Tetragonal LiNi2Al from first principles

This crystal was derived from MgNi2Al (P4/mmm) by replacing Mg by Li.

We optimised the atoms and lattice with plane-wave r2SCAN in our DFT code, keeping the symmetry. We then ran RPA@r2SCAN (VASP) on the result. For comparison we relaxed it with the hybrid HSE06 (our DFT code) and PBEsol (our DFT code).

Computing times, on virtual CPUs of a shared AMD EPYC server
Method | k-points | One run
r2SCAN (our DFT code) | 12×12×6 | 57 s on 1 CPU
r2SCAN (VASP) | 12×12×6 | not given
PBEsol (our DFT code) | 12×12×6 | 21 s on 1 CPU
TM (VASP) | 12×12×6 | not given
r2SCAN+rVV10 (our DFT code) | 12×12×6 | 18 s on 1 CPU
HSE06 (our DFT code) | 10×10×5 | 38 s on 2 CPUs
RPA@r2SCAN (VASP) | n/a | not given
One run is the wall time to compute the 4-atom cell from scratch, at fixed geometry with those k-points, plus any analysis of its bands, orbitals and charges, which differs between methods. The RPA's time for a cell covers about twenty starts of its program, on the primitive cell and several k-meshes, which count as one run.

The properties listed below are for a state with no moment on Ni. The RPA's numerical error is about 5 meV per atom in a crystal with a clear gap and 15 in one without, or at times three times that, so it doesn't resolve smaller differences. Its formation energies count from magnetic elements whose own energies can be 0.1 to 0.2 eV per atom off. The Fermi velocity is from interpolated bands, which at times puts it 10 to 20% too low. HSE06 tends to make a metal's bands too wide and its moments too large, so a GGA is often nearer to measurement. The density of states is a broadened average over interpolated bands, and can be 20% or more from the value at the Fermi level itself.

The crystal is tetragonal (P4/mmm). Its primitive cell in extended XYZ format, in Å:
4
Lattice="2.835 0 0 0 2.835 0 0 0 5.5667" pbc="T T T"
Li 0 0 0
Al 0 0 2.783
Ni 1.418 1.418 1.39
Ni 1.418 1.418 4.177

Property | r2SCAN | HSE06 | PBEsol | RPA@r2SCAN
Formation energy (eV/atom) | −0.312 | −0.360 | −0.323 | −0.302
Volume per atom (Å³) | 11.19 | 11.35 | 11.13 | n/a
Bulk modulus (GPa) | n/a | n/a | 112 | n/a
Density of states at E_F (states/eV per atom) | 0.40 | 0.38 | 0.43 | n/a
Shear modulus (GPa) | n/a | n/a | 51 | n/a
Highest phonon at Γ (cm⁻¹) | n/a | 471 | 502 | n/a
Mean Fermi velocity (10⁵ m/s) | 4.8 | 5.9 | 4.7 | n/a

It has no band gap in r2SCAN, and the states at the Fermi level are mainly Ni d. It has none in HSE06 either. The machine-learned potential SevenNet-l3i5 disagrees on the bulk modulus, giving 155 GPa.

At 0 K, PBEsol finds no imaginary vibration at the zone centre.